Relaxed structures: SnSi11

Biaxial strain was applied to SnSi11 in the (001) plane. Positive strain is tensile. The atoms and the rest of the lattice relaxed, so that the only stress is the imposed one.

SnSi11 (C222), -1.6% biaxial strain in the (001) plane, relaxed in r2SCAN (VASP):
{"group": "C222", "cell": {"a": 2.673, "b": 6.747, "c": 21.182}, "sites": [["Si", "2a", 0, 0, 0], ["Si", "4i", 0, 0, 0.3214], ["Si", "4j", 0, 0.5, 0.1603], ["Si", "4k", 0.25, 0.25, 0.24], ["Si", "4k", 0.25, 0.25, 0.6029], ["Si", "4k", 0.25, 0.25, 0.92], ["Sn", "2c", 0, 0.5, 0.5]]}

SnSi11 (C222), -1.6% biaxial strain in the (001) plane, relaxed in PBEsol (GPAW):
{"group": "C222", "cell": {"a": 2.632, "b": 6.765, "c": 21.216}, "sites": [["Si", "2a", 0, 0, 0], ["Si", "4i", 0, 0, 0.3213], ["Si", "4j", 0, 0.5, 0.1604], ["Si", "4k", 0.25, 0.25, 0.2403], ["Si", "4k", 0.25, 0.25, 0.6023], ["Si", "4k", 0.25, 0.25, 0.92], ["Sn", "2c", 0, 0.5, 0.5]]}

SnSi11 (C222), -0.8% biaxial strain in the (001) plane, relaxed in r2SCAN (VASP):
{"group": "C222", "cell": {"a": 2.695, "b": 6.802, "c": 21.09}, "sites": [["Si", "2a", 0, 0, 0], ["Si", "4i", 0, 0, 0.3217], ["Si", "4j", 0, 0.5, 0.1603], ["Si", "4k", 0.25, 0.25, 0.2402], ["Si", "4k", 0.25, 0.25, 0.6026], ["Si", "4k", 0.25, 0.25, 0.9199], ["Sn", "2c", 0, 0.5, 0.5]]}

SnSi11 (C222), -0.8% biaxial strain in the (001) plane, relaxed in PBEsol (GPAW):
{"group": "C222", "cell": {"a": 2.653, "b": 6.82, "c": 21.076}, "sites": [["Si", "2a", 0, 0, 0], ["Si", "4i", 0, 0, 0.3218], ["Si", "4j", 0, 0.5, 0.1606], ["Si", "4k", 0.25, 0.25, 0.2407], ["Si", "4k", 0.25, 0.25, 0.6017], ["Si", "4k", 0.25, 0.25, 0.9198], ["Sn", "2c", 0, 0.5, 0.5]]}

SnSi11 (C222), +0.8% biaxial strain in the (001) plane, relaxed in r2SCAN (VASP):
{"group": "C222", "cell": {"a": 2.739, "b": 6.912, "c": 20.892}, "sites": [["Si", "2a", 0, 0, 0], ["Si", "4i", 0, 0, 0.3224], ["Si", "4j", 0, 0.5, 0.1607], ["Si", "4k", 0.25, 0.25, 0.2407], ["Si", "4k", 0.25, 0.25, 0.6017], ["Si", "4k", 0.25, 0.25, 0.9197], ["Sn", "2c", 0, 0.5, 0.5]]}

SnSi11 (C222), +0.8% biaxial strain in the (001) plane, relaxed in PBEsol (GPAW):
{"group": "C222", "cell": {"a": 2.696, "b": 6.93, "c": 20.884}, "sites": [["Si", "2a", 0, 0, 0], ["Si", "4i", 0, 0, 0.3224], ["Si", "4j", 0, 0.5, 0.1609], ["Si", "4k", 0.25, 0.25, 0.2411], ["Si", "4k", 0.25, 0.25, 0.6011], ["Si", "4k", 0.25, 0.25, 0.9196], ["Sn", "2c", 0, 0.5, 0.5]]}

SnSi11 (C222), +1.6% biaxial strain in the (001) plane, relaxed in r2SCAN (VASP):
{"group": "C222", "cell": {"a": 2.76, "b": 6.967, "c": 20.777}, "sites": [["Si", "2a", 0, 0, 0], ["Si", "4i", 0, 0, 0.3227], ["Si", "4j", 0, 0.5, 0.161], ["Si", "4k", 0.25, 0.25, 0.2411], ["Si", "4k", 0.25, 0.25, 0.6013], ["Si", "4k", 0.25, 0.25, 0.9195], ["Sn", "2c", 0, 0.5, 0.5]]}

SnSi11 (C222), +1.6% biaxial strain in the (001) plane, relaxed in PBEsol (GPAW):
{"group": "C222", "cell": {"a": 2.717, "b": 6.985, "c": 20.732}, "sites": [["Si", "2a", 0, 0, 0], ["Si", "4i", 0, 0, 0.3226], ["Si", "4j", 0, 0.5, 0.1609], ["Si", "4k", 0.25, 0.25, 0.2412], ["Si", "4k", 0.25, 0.25, 0.6008], ["Si", "4k", 0.25, 0.25, 0.9195], ["Sn", "2c", 0, 0.5, 0.5]]}

SnSi11 (C222), +1.6% biaxial strain in the (001) plane, other dimensions held, relaxed in r2SCAN (VASP):
{"group": "C222", "cell": {"a": 2.76, "b": 6.967, "c": 21.002}, "sites": [["Si", "2a", 0, 0, 0], ["Si", "4i", 0, 0, 0.3224], ["Si", "4j", 0, 0.5, 0.1606], ["Si", "4k", 0.25, 0.25, 0.2406], ["Si", "4k", 0.25, 0.25, 0.6021], ["Si", "4k", 0.25, 0.25, 0.9197], ["Sn", "2c", 0, 0.5, 0.5]]}

SnSi11 (C222), +1.6% biaxial strain in the (001) plane, other dimensions held, relaxed in PBEsol (GPAW):
{"group": "C222", "cell": {"a": 2.717, "b": 6.985, "c": 20.977}, "sites": [["Si", "2a", 0, 0, 0], ["Si", "4i", 0, 0, 0.3223], ["Si", "4j", 0, 0.5, 0.1608], ["Si", "4k", 0.25, 0.25, 0.2409], ["Si", "4k", 0.25, 0.25, 0.6014], ["Si", "4k", 0.25, 0.25, 0.9196], ["Sn", "2c", 0, 0.5, 0.5]]}
